Relaxed structures: HfTiGe2

The amount of Zr in HfTiGe2 was varied, by putting it in place of one Hf atom in cells of 32 and 16 atoms. In each cell the atoms and the lattice relaxed.

HfTiGe2 (Amm2), relaxed in PBE (CP2K):
{"group": "Amm2", "cell": {"a": 7.568, "b": 3.84, "c": 4.919}, "sites": [["Ge", "4c", 0.2618, 0, 0.5514], ["Hf", "2a", 0, 0, 0.0354], ["Ti", "2b", 0.5, 0, 0.0649]]}

Zr substituting for Hf in HfTiGe2 (Amm2), 12.5% Zr, relaxed in PBEsol (GPAW):
{"group": "Fmm2", "cell": {"a": 14.96, "b": 15.218, "c": 9.55}, "sites": [["Ge", "8d", 0.1309, 0, 0.7259], ["Ge", "8d", 0.1312, 0, 0.2253], ["Ge", "16e", 0.131, 0.1251, 0.4747], ["Ge", "16e", 0.1314, 0.25, 0.2234], ["Ge", "16e", 0.1315, 0.1253, 0.9734], ["Hf", "4a", 0, 0, 0.4892], ["Hf", "8c", 0, 0.1252, 0.2394], ["Hf", "8c", 0, 0.1253, 0.7383], ["Hf", "8c", 0, 0.2496, 0.9886], ["Ti", "8b", 0.25, 0.25, 0.4606], ["Ti", "8d", 0.2499, 0, 0.4614], ["Ti", "16e", 0.25, 0.1248, 0.211], ["Zr", "4a", 0, 0, 0.9896]]}

Zr substituting for Hf in HfTiGe2 (Amm2), 25% Zr, relaxed in PBEsol (GPAW):
16
Lattice="4.7646 0 3.8016 4.7646 0 -3.8016 0 7.5034 0" pbc="T T T"
Hf 2.486 0 -1.902
Ge 5.012 1.971 -1.895
Ti 2.759 3.752 -1.9
Ge 5.012 5.532 -1.895
Zr 0.1 0 0
Hf 4.867 0 0
Ge 2.623 1.969 0
Ge 7.386 1.972 0
Ti 0.374 3.752 0
Ti 5.144 3.752 0
Ge 2.623 5.535 0
Ge 7.386 5.531 0
Hf 2.486 0 1.902
Ge 5.012 1.971 1.895
Ti 2.759 3.752 1.9
Ge 5.012 5.532 1.895

Zr substituting for Hf in HfTiGe2 (Amm2), 25% Zr, relaxed in r2SCAN (VASP) (doubtful):
16
Lattice="4.9001 0 3.8221 4.9001 0 -3.8221 0 7.4724 0" pbc="T T T"
Hf 2.595 0 -1.91
Ge 5.158 1.96 -1.901
Ti 2.794 3.736 -1.912
Ge 5.158 5.512 -1.901
Zr 0.142 0 0
Hf 5.046 0 0
Ge 2.706 1.956 0
Ge 7.589 1.956 0
Ti 0.344 3.736 0
Ti 5.246 3.736 0
Ge 2.706 5.517 0
Ge 7.589 5.516 0
Hf 2.595 0 1.91
Ge 5.158 1.96 1.901
Ti 2.794 3.736 1.912
Ge 5.158 5.512 1.901

Zr substituting for Hf in HfTiGe2 (Amm2), 25% Zr, relaxed in PBE (CP2K):
16
Lattice="4.9139 0 3.8453 4.9139 0 -3.8453 0 7.5794 0" pbc="T T T"
Hf 2.606 0 -1.924
Ge 5.169 1.988 -1.915
Ti 2.801 3.79 -1.921
Ge 5.169 5.591 -1.915
Zr 0.147 0 0
Hf 5.062 0 0
Ge 2.7 1.984 0
Ge 7.626 1.988 0
Ti 0.342 3.79 0
Ti 5.263 3.79 0
Ge 2.7 5.596 0
Ge 7.626 5.592 0
Hf 2.606 0 1.924
Ge 5.169 1.988 1.915
Ti 2.801 3.79 1.921
Ge 5.169 5.591 1.915
